Trigonal La3Fe2Co6Ni from first principles

This crystal was modelled from Y3Fe2Co6Ni (R-3m) by replacing Y by La.

Method
Structure relaxed by r2SCAN in the program VASP. Relaxed separately: PBEsol (VASP) and the machine-learned potential PET-OMat-S.

Computing times, on virtual CPUs of a shared Intel Xeon server
Method | k-points | One run
r2SCAN (VASP) | 7×7×7 | not given
PBEsol (VASP) | 7×7×7 | not given
PET-OMat-S | n/a | under 1 s on 1 CPU
PBEsol+DMFT (w2dynamics) | 8×8×8 | 9.9 min on 16 CPUs
One run is the wall time to compute the 12-atom cell from scratch, at fixed geometry with those k-points, plus any analysis of its bands, orbitals and charges, which differs between methods. DMFT's k-points and times are for primitive cells, which can have fewer atoms, and one run covers its bands and all the iterations of its loop.

r2SCAN tends to overstate a metal's moments. The density of states is a broadened average over interpolated bands, and can be 20% or more from the value at the Fermi level itself. The spins were started parallel, and another order may lie lower.

Properties
Property | r2SCAN | PBEsol | PET-OMat-S
Formation energy (eV/atom) | −0.004 | −0.062 | −0.069
Spin moment per atom (μB) | 0.98 | 0.54 | n/a
Volume per atom (Å³) | 15.87 | 14.55 | 15.58
Bulk modulus (GPa) | n/a | n/a | 86
Density of states within 0.4 eV of E_F (states/eV per atom) | 0.90 | 1.26 | n/a

It has no band gap in r2SCAN. Dynamical mean-field theory (PBEsol+DMFT in w2dynamics; U = 7.3 eV and J = 0.88 eV on Co d; U = 6.6 eV and J = 0.82 eV on Fe d; U = 8.5 eV and J = 0.93 eV on Ni d; no 4f states) describes the paramagnet at 600 K. Such results depend on U and J. The paramagnet is a bad metal, in which d electrons of Fe scatter too strongly to form quasiparticles, so it has no mass enhancement. It has unscreened d moments of up to 2.0 μB.

Stability
At 0 K, PET-OMat-S finds no imaginary vibration in a supercell of 48 atoms.

Structure
The crystal is trigonal, R-3m (No. 166, hexagonal axes), with a = 5.136 Å, c = 25.002 Å. Its sites are Fe 6c (0, 0, 0.3257); Co 18h (0.0205, 0.5102, 0.0780); Ni 3b (0, 0, 1/2); La 3a (0, 0, 0), 6c (0, 0, 0.1410).